Trigonal KNaLi2Cl2I2 from first principles

KNaLi2Cl2I2 was modelled from NaLiFI (R3m; itself made from NaF by substitution) by replacing F by Cl, then making a 1 + 1 superlattice of Na and K (0001) planes (on the ordered crystal's own axes).

The geometry is from PBE (VASP, 520 eV cutoff) under symmetry constraints. Single-point runs followed with the hybrid PBEsol0 (VASP). Values from the machine-learned potential PET-MAD-S 1.6+D3(BJ) follow a separate relaxation.

Computing times, on virtual CPUs of a shared server
Method | k-points | One run
PBE (VASP) | 7×7×7 | 3.5 min on 1 CPU
r2SCAN+D3(BJ) (VASP) | 7×7×7 | 6.3 min on 2 CPUs
PBEsol0 (VASP) | 4×4×4 | 5.6 min on 12 CPUs
PET-MAD-S 1.6+D3(BJ) | n/a | under 1 s on 1 CPU
One run is the wall time to compute the 8-atom cell from scratch, at fixed geometry with those k-points, plus any analysis of its bands, orbitals and charges, which differs between methods.

A machine-learned potential finds that this structure, once disturbed, distorts and gains at least 45 meV per atom. Spin-orbit coupling is left out of the properties listed below, though the crystal holds I. The formation energy's elemental references include the I2 molecule.

The crystal is trigonal (R3m). Its primitive cell in POSCAR format:
KNaLi2Cl2I2
1.0
4.2516 0 0
-2.1258 3.682 0
2.1258 -1.2273 14.1676
Li Cl K Na I
2 2 1 1 2
Direct
0.0015 0.9985 0.9955
0.4929 0.5071 0.5214
0.6332 0.3668 0.1005
0.1242 0.8758 0.6273
0.2556 0.7444 0.2332
0.7558 0.2442 0.7327
0.8639 0.1361 0.4083
0.3729 0.6271 0.8812

At 0 K, PET-MAD-S 1.6+D3(BJ) finds it unstable against strain.

Property | Method and value
Band gap (eV) | PBE gives 3.43, PBEsol0 gives 5.00
Formation energy (eV/atom) | PBE gives −1.565, PET-MAD-S 1.6+D3(BJ) gives −1.888
Volume per atom (Å³) | PBE gives 27.72, PET-MAD-S 1.6+D3(BJ) gives 25.73
Harmonic-mean electron mass (m_e) | PBE gives 0.401
Harmonic-mean hole mass (m_e) | PBE gives 0.82

In PBE the gap is direct in this ordered cell; the valence edge is mainly I p.